Relaxed structures: TaNb2MoCo8

In TaNb2MoCo8, one Co atom in 24 (site 2 of 4) was replaced by Rh or Ir. All runs used one cell of 36 atoms, in which the atoms and the lattice relaxed.

TaNb2MoCo8 (P3m1), spin-polarized, relaxed in PBEsol:
{"group": "P3m1", "cell": {"a": 4.683, "c": 7.629}, "sites": [["Co", "1a", 0, 0, 0.5001], ["Co", "1a", 0, 0, 0.9984], ["Co", "3d", 0.1686, 0.3373, 0.7498], ["Co", "3d", 0.3356, 0.1678, 0.2499], ["Mo", "1b", "1/3", "2/3", 0.437], ["Nb", "1b", "1/3", "2/3", 0.0756], ["Nb", "1c", "2/3", "1/3", 0.5574], ["Ta", "1c", "2/3", "1/3", 0.9325]]}

Rh substituting for Co (site 2 of 4) in TaNb2MoCo8 (P3m1), 1 in 24, spin-polarized, relaxed in PBEsol:
{"group": "P31m", "cell": {"a": 8.123, "c": 7.683}, "sites": [["Co", "1a", 0, 0, 0.5004], ["Co", "2b", "1/3", "2/3", 0.4999], ["Co", "2b", "1/3", "2/3", 0.9984], ["Co", "3c", 0, 0.1702, 0.2587], ["Co", "3c", 0, 0.8287, 0.7408], ["Co", "6d", 0.1649, 0.6657, 0.75], ["Co", "6d", 0.1657, 0.4999, 0.2499], ["Mo", "3c", 0, 0.6679, 0.4351], ["Nb", "3c", 0, 0.3368, 0.5589], ["Nb", "3c", 0, 0.6643, 0.0773], ["Rh", "1a", 0, 0, 0.9985], ["Ta", "3c", 0, 0.3362, 0.931]]}

Ir substituting for Co (site 2 of 4) in TaNb2MoCo8 (P3m1), 1 in 24, spin-polarized, relaxed in PBEsol:
{"group": "P31m", "cell": {"a": 8.125, "c": 7.692}, "sites": [["Co", "1a", 0, 0, 0.5009], ["Co", "2b", "1/3", "2/3", 0.4999], ["Co", "2b", "1/3", "2/3", 0.9983], ["Co", "3c", 0, 0.1704, 0.259], ["Co", "3c", 0, 0.8283, 0.7408], ["Co", "6d", 0.165, 0.6656, 0.7498], ["Co", "6d", 0.1659, 0.5001, 0.2503], ["Ir", "1a", 0, 0, 0.9988], ["Mo", "3c", 0, 0.6699, 0.4334], ["Nb", "3c", 0, 0.338, 0.56], ["Nb", "3c", 0, 0.6635, 0.0769], ["Ta", "3c", 0, 0.336, 0.9311]]}
